Computed properties of CuGeSe3 (R3c)

This crystal was built from ZnGeSe3 (R3c; itself made from ZnSnO3 by substitution) by replacing Zn by Cu.

How was it computed?
The geometry is from PBEsol (GPAW, 550 eV cutoff) under symmetry constraints. Values from the machine-learned potential MACE-MPA-0 follow a separate relaxation.

Computing times, on virtual CPUs of a shared server
Method | k-points | One run
PBEsol (GPAW) | 6×6×6 | 2.6 min on 4 CPUs
MACE-MPA-0 | n/a | under 1 s on 1 CPU
One run is the wall time to compute the 10-atom cell from scratch, at fixed geometry with those k-points, plus any analysis of its bands, orbitals and charges, which differs between methods.

The density of states is a broadened average over interpolated bands, and can be 20% or more from the value at the Fermi level itself.

Where are the atoms?
The crystal is trigonal (R3c). Its primitive cell in POSCAR format:
CuGeSe3
1.0
3.1832 1.8378 5.7474
-3.1832 1.8378 5.7474
0 -3.6757 5.7474
Cu Ge Se
2 2 6
Direct
0.3043 0.3043 0.3043
0.8043 0.8043 0.8043
0.0044 0.0044 0.0044
0.5044 0.5044 0.5044
0.9163 0.1891 0.5846
0.5846 0.9163 0.1891
0.1891 0.5846 0.9163
0.0846 0.6891 0.4163
0.6891 0.4163 0.0846
0.4163 0.0846 0.6891

What does the calculation predict?
Property | PBEsol | MACE-MPA-0
Formation energy (eV/atom) | −0.084 | −0.053
Volume per atom (Å³) | 20.17 | 21.24
Bulk modulus (GPa) | n/a | 59
Density of states at E_F (states/eV per atom) | 0.54 | n/a

It has no band gap in PBEsol, and the states at the Fermi level are mainly Se p and Cu d.

What is known of its stability?
At 0 K, MACE-MPA-0 finds no imaginary vibration in a supercell of 80 atoms.